Relaxed structures: Mn23C6

In Mn23C6, one C atom in 6 was replaced by B, N or Si. All runs used one cell of 29 atoms, in which the atoms and the lattice relaxed.

B substituting for C in Mn23C6 (Fm-3m), 1 in 6, spin-polarized, relaxed in PBEsol (doubtful):
{"group": "I4mm", "cell": {"a": 7.265, "c": 10.202}, "sites": [["B", "2a", 0, 0, 0.27], ["C", "2a", 0, 0, 0.7233], ["C", "8c", 0.2226, 0.2226, 0.4982], ["Mn", "2a", 0, 0, 0.0111], ["Mn", "4b", 0, 0.5, 0.2479], ["Mn", "8c", 0.1674, 0.1674, 0.8327], ["Mn", "8c", 0.175, 0.175, 0.1683], ["Mn", "8d", 0, 0.2366, 0.6183], ["Mn", "8d", 0, 0.2401, 0.3809], ["Mn", "8d", 0, 0.3378, 0.0015]]}

B substituting for C in Mn23C6 (Fm-3m), 1 in 6, spin-polarized, relaxed in r2SCAN (doubtful):
{"group": "I4mm", "cell": {"a": 7.659, "c": 10.647}, "sites": [["B", "2a", 0, 0, 0.2739], ["C", "2a", 0, 0, 0.7352], ["C", "8c", 0.2228, 0.2228, 0.4975], ["Mn", "2a", 0, 0, 0.013], ["Mn", "4b", 0, 0.5, 0.2477], ["Mn", "8c", 0.1643, 0.1643, 0.8332], ["Mn", "8c", 0.1758, 0.1758, 0.1729], ["Mn", "8d", 0, 0.232, 0.3852], ["Mn", "8d", 0, 0.2358, 0.6168], ["Mn", "8d", 0, 0.3354, 0.99]]}

N substituting for C in Mn23C6 (Fm-3m), 1 in 6, spin-polarized, relaxed in PBEsol (doubtful):
{"group": "I4mm", "cell": {"a": 7.236, "c": 10.257}, "sites": [["C", "2a", 0, 0, 0.276], ["C", "8c", 0.2244, 0.2244, 0.4991], ["Mn", "2a", 0, 0, 0.0041], ["Mn", "4b", 0, 0.5, 0.2486], ["Mn", "8c", 0.1653, 0.1653, 0.8333], ["Mn", "8c", 0.1679, 0.1679, 0.1678], ["Mn", "8d", 0, 0.2355, 0.6178], ["Mn", "8d", 0, 0.2369, 0.3814], ["Mn", "8d", 0, 0.335, 0.0005], ["N", "2a", 0, 0, 0.7226]]}

N substituting for C in Mn23C6 (Fm-3m), 1 in 6, spin-polarized, relaxed in r2SCAN (doubtful):
{"group": "I4mm", "cell": {"a": 7.463, "c": 10.753}, "sites": [["C", "2a", 0, 0, 0.2743], ["C", "8c", 0.2227, 0.2227, 0.4975], ["Mn", "2a", 0, 0, 0.0029], ["Mn", "4b", 0, 0.5, 0.2538], ["Mn", "8c", 0.1652, 0.1652, 0.8344], ["Mn", "8c", 0.1684, 0.1684, 0.1673], ["Mn", "8d", 0, 0.2332, 0.3819], ["Mn", "8d", 0, 0.2394, 0.617], ["Mn", "8d", 0, 0.3294, 0.9993], ["N", "2a", 0, 0, 0.726]]}

Si substituting for C in Mn23C6 (Fm-3m), 1 in 6, spin-polarized, relaxed in PBEsol (doubtful):
{"group": "I4mm", "cell": {"a": 7.362, "c": 10.268}, "sites": [["C", "2a", 0, 0, 0.7221], ["C", "8c", 0.2227, 0.2227, 0.4945], ["Mn", "2a", 0, 0, 0.0232], ["Mn", "4b", 0, 0.5, 0.2451], ["Mn", "8c", 0.164, 0.164, 0.8352], ["Mn", "8c", 0.1891, 0.1891, 0.1649], ["Mn", "8d", 0, 0.236, 0.6179], ["Mn", "8d", 0, 0.252, 0.3847], ["Mn", "8d", 0, 0.3351, 0.0027], ["Si", "2a", 0, 0, 0.2645]]}

Si substituting for C in Mn23C6 (Fm-3m), 1 in 6, spin-polarized, relaxed in r2SCAN (doubtful):
{"group": "I4mm", "cell": {"a": 7.75, "c": 11.05}, "sites": [["C", "2a", 0, 0, 0.292], ["C", "8c", 0.2089, 0.2089, 0.5], ["Mn", "2a", 0, 0, 0.9927], ["Mn", "4b", 0, 0.5, 0.2501], ["Mn", "8c", 0.1695, 0.1695, 0.1681], ["Mn", "8c", 0.183, 0.183, 0.8395], ["Mn", "8d", 0, 0.2226, 0.3855], ["Mn", "8d", 0, 0.2367, 0.6018], ["Mn", "8d", 0, 0.3416, 0.0026], ["Si", "2a", 0, 0, 0.7253]]}
